Relaxed structures: InGa3Te4

The amount of As in InGa3Te4 was varied, by putting it in place of one Te atom (site 1 of 4) in cells of 32 and 8 atoms. In each cell the atoms and the lattice relaxed.

As substituting for Te (site 1 of 4) in InGa3Te4 (P3m1), 6.25% As, spin-polarized, relaxed in PBE+D3(BJ) (VASP):
{"group": "P3m1", "cell": {"a": 8.266, "c": 16.394}, "sites": [["As", "1a", 0, 0, 0.8372], ["Ga", "1a", 0, 0, 0.4287], ["Ga", "1a", 0, 0, 0.5781], ["Ga", "1c", "2/3", "1/3", 0.9138], ["Ga", "3d", 0.1522, 0.3045, 0.9092], ["Ga", "3d", 0.5006, 0.0011, 0.4294], ["Ga", "3d", 0.501, 0.002, 0.5789], ["In", "1c", "2/3", "1/3", 0.0734], ["In", "3d", 0.1652, 0.3304, 0.0693], ["Te", "1a", 0, 0, 0.164], ["Te", "1b", "1/3", "2/3", 0.354], ["Te", "1b", "1/3", "2/3", 0.6534], ["Te", "3d", 0.0023, 0.5012, 0.8428], ["Te", "3d", 0.0032, 0.5016, 0.1616], ["Te", "3d", 0.3317, 0.1659, 0.6554], ["Te", "3d", 0.3336, 0.1668, 0.3525]]}

As substituting for Te (site 1 of 4) in InGa3Te4 (P3m1), 25% As, spin-polarized, relaxed in PBE+D3(BJ) (VASP):
8
Lattice="3.5476 2.0482 0 -3.5476 2.0482 0 0 0 15.8356" pbc="T T T"
In 0 0 0.948
Te 1.183 2.048 2.493
Te -1.183 2.048 5.6
Ga 1.183 2.048 6.87
Ga 1.183 2.048 9.325
Te -1.183 2.048 10.601
As 1.183 2.048 13.395
Ga 0 0 14.11
